Relaxed structures: MgVO3

In MgVO3, every V atom was replaced by Cr, Mn, Nb or Ta. Each began in the structure of MgVO3, and the atoms and the lattice relaxed within its symmetry.

MgCrO3 (Cmcm), spin-polarized, unstable to distortion according to a learned potential, relaxed in r2SCAN (VASP):
{"group": "Cmcm", "cell": {"a": 5.291, "b": 9.868, "c": 5.271}, "sites": [["Cr", "4c", 0, 0.4421, 0.25], ["Mg", "4c", 0, 0.0783, 0.25], ["O", "4c", 0, 0.272, 0.25], ["O", "8e", 0.2406, 0.5, 0]]}

MgCrO3 (Cmcm), spin-polarized, unstable to distortion according to a learned potential, relaxed in PBEsol (VASP):
{"group": "Cmcm", "cell": {"a": 5.276, "b": 9.868, "c": 5.263}, "sites": [["Cr", "4c", 0, 0.4432, 0.25], ["Mg", "4c", 0, 0.0804, 0.25], ["O", "4c", 0, 0.2747, 0.25], ["O", "8e", 0.2394, 0.5, 0]]}

MgNbO3 (Cmcm), unstable to distortion according to a learned potential, relaxed in r2SCAN (VASP):
{"group": "Cmcm", "cell": {"a": 5.752, "b": 9.984, "c": 5.316}, "sites": [["Mg", "4c", 0, 0.0685, 0.25], ["Nb", "4c", 0, 0.4402, 0.25], ["O", "4c", 0, 0.2625, 0.25], ["O", "8e", 0.2408, 0, 0]]}

MgNbO3 (Cmcm), unstable to distortion according to a learned potential, relaxed in PBEsol (VASP):
{"group": "Cmcm", "cell": {"a": 5.766, "b": 9.992, "c": 5.294}, "sites": [["Mg", "4c", 0, 0.0703, 0.25], ["Nb", "4c", 0, 0.4423, 0.25], ["O", "4c", 0, 0.2648, 0.25], ["O", "8e", 0.2413, 0, 0]]}

MgTaO3 (Cmcm), unstable to distortion according to a learned potential, relaxed in r2SCAN (VASP):
{"group": "Cmcm", "cell": {"a": 5.811, "b": 9.948, "c": 5.278}, "sites": [["Mg", "4c", 0, 0.0708, 0.75], ["O", "4c", 0, 0.2644, 0.75], ["O", "8e", 0.2393, 0, 0], ["Ta", "4c", 0, 0.4443, 0.75]]}

MgTaO3 (Cmcm), unstable to distortion according to a learned potential, relaxed in PBEsol (VASP):
{"group": "Cmcm", "cell": {"a": 5.816, "b": 9.991, "c": 5.263}, "sites": [["Mg", "4c", 0, 0.0727, 0.75], ["O", "4c", 0, 0.266, 0.75], ["O", "8e", 0.24, 0, 0], ["Ta", "4c", 0, 0.4453, 0.75]]}

MgMnO3 (Cmcm), held on the lattice of MgVO3, spin-polarized, relaxed in r2SCAN (VASP):
{"group": "Cmcm", "cell": {"a": 5.248, "b": 10.11, "c": 5.225}, "sites": [["Mg", "4c", 0, 0.0913, 0.25], ["Mn", "4c", 0, 0.4492, 0.25], ["O", "4c", 0, 0.2814, 0.25], ["O", "8e", 0.243, 0.5, 0]]}

MgMnO3 (Cmcm), held on the lattice of MgVO3, spin-polarized, relaxed in PBEsol (VASP):
{"group": "Cmcm", "cell": {"a": 5.235, "b": 10.144, "c": 5.219}, "sites": [["Mg", "4c", 0, 0.0933, 0.25], ["Mn", "4c", 0, 0.4508, 0.25], ["O", "4c", 0, 0.2838, 0.25], ["O", "8e", 0.2435, 0.5, 0]]}
